Relaxed structures: InGa2AlP4

One point defect at a time was put into InGa2AlP4: Al vacancy; In-on-Ga antisite (site 1 of 2); Ga-on-In antisite. The perfect cell has 40 atoms. Its lattice was held, and the atoms relaxed.

A neutral Ga-on-In antisite in InGa2AlP4 (I-4), 40-atom cell, relaxed in r2SCAN:
{"group": "I-4", "cell": {"a": 12.465, "c": 11.11}, "sites": [["Al", "2a", 0, 0, 0], ["Al", "8g", 0.0997, 0.6987, 0.4974], ["Ga", "2b", 0, 0, 0.5], ["Ga", "2c", 0, 0.5, 0.25], ["Ga", "2d", 0, 0.5, 0.75], ["Ga", "8g", 0.0985, 0.6982, 0.0029], ["Ga", "8g", 0.1011, 0.2025, 0.2496], ["In", "8g", 0.0984, 0.1993, 0.7496], ["P", "8g", 0.0411, 0.8474, 0.1203], ["P", "8g", 0.0475, 0.358, 0.8805], ["P", "8g", 0.05, 0.3503, 0.3725], ["P", "8g", 0.0601, 0.8523, 0.6181], ["P", "8g", 0.2442, 0.2463, 0.1181]]}
